Computed properties of ScTa3Ag4 (I4mm)

This crystal was derived from ZrAu (P4/nmm) by replacing 25% of the Zr by Sc in an ordered pattern, then replacing Au by Ag, then replacing Zr by Ta.

We optimised the atoms and lattice with plane-wave r2SCAN, keeping the symmetry. For comparison we relaxed it with the hybrid HSE06, PBEsol and the hybrid HSE12.

Computing times, on virtual CPUs of a shared AMD EPYC server
Method | k-points | One run
r2SCAN | 8×8×8 | 1.7 min on 1 CPU
PBEsol | 8×8×8 | 62 s on 1 CPU
r2SCAN+SOC | 8×8×8 | 2.1 min on 2 CPUs
HSE06 | 7×7×7 | 2.7 min on 8 CPUs
HSE12 | 7×7×7 | 2.4 min on 8 CPUs
One run is the wall time to compute the 8-atom cell from scratch, at fixed geometry with those k-points, plus any analysis of its bands, orbitals and charges, which differs between methods.

HSE06 tends to make a metal's bands too wide and its moments too large, so a GGA is often nearer to measurement. HSE12 tends to make a metal's bands too wide and its moments too large, so a GGA is often nearer to measurement. HSE12 is a refit of the screened hybrid HSE06, with more exact exchange. The density of states is a broadened average over interpolated bands, and can be 20% or more from the value at the Fermi level itself.

Property | r2SCAN | HSE06 | PBEsol | HSE12
Formation energy (eV/atom) | 0.174 | 0.168 | 0.131 | n/a
Volume per atom (Å³) | 17.91 | 18.03 | 17.49 | 17.99
Bulk modulus (GPa) | n/a | 133 | 152 | n/a
Density of states at E_F (states/eV per atom) | 0.57 | 0.39 | 0.60 | 0.34
Shear modulus (GPa) | n/a | 47 | n/a | n/a
Debye temperature from elasticity (K) | n/a | 256 | n/a | n/a
Highest phonon at Γ (cm⁻¹) | 246 | 252 | 246 | n/a

It has no band gap in r2SCAN. It has none in HSE06 or HSE12 either. The machine-learned potential MACE-MPA-0 has no result, as it relaxes the crystal to another structure.

At 0 K, r2SCAN finds no imaginary vibration at the zone centre. In r2SCAN it is unstable against its elements.

The crystal is tetragonal (I4mm). Its primitive cell in fractional coordinates:
a, b, c = 4.758, 4.758, 7.168 Å; α, β, γ = 109.38°, 109.38°, 90°
Sc 0.8242 0.8242 0.1485
Ta 0.3039 0.3039 0.1079
Ta 0.6838 0.1838 0.8677
Ta 0.1838 0.6838 0.8677
Ag 0.0604 0.0604 0.6208
Ag 0.5608 0.5608 0.6215
Ag 0.4415 0.9415 0.383
Ag 0.9415 0.4415 0.383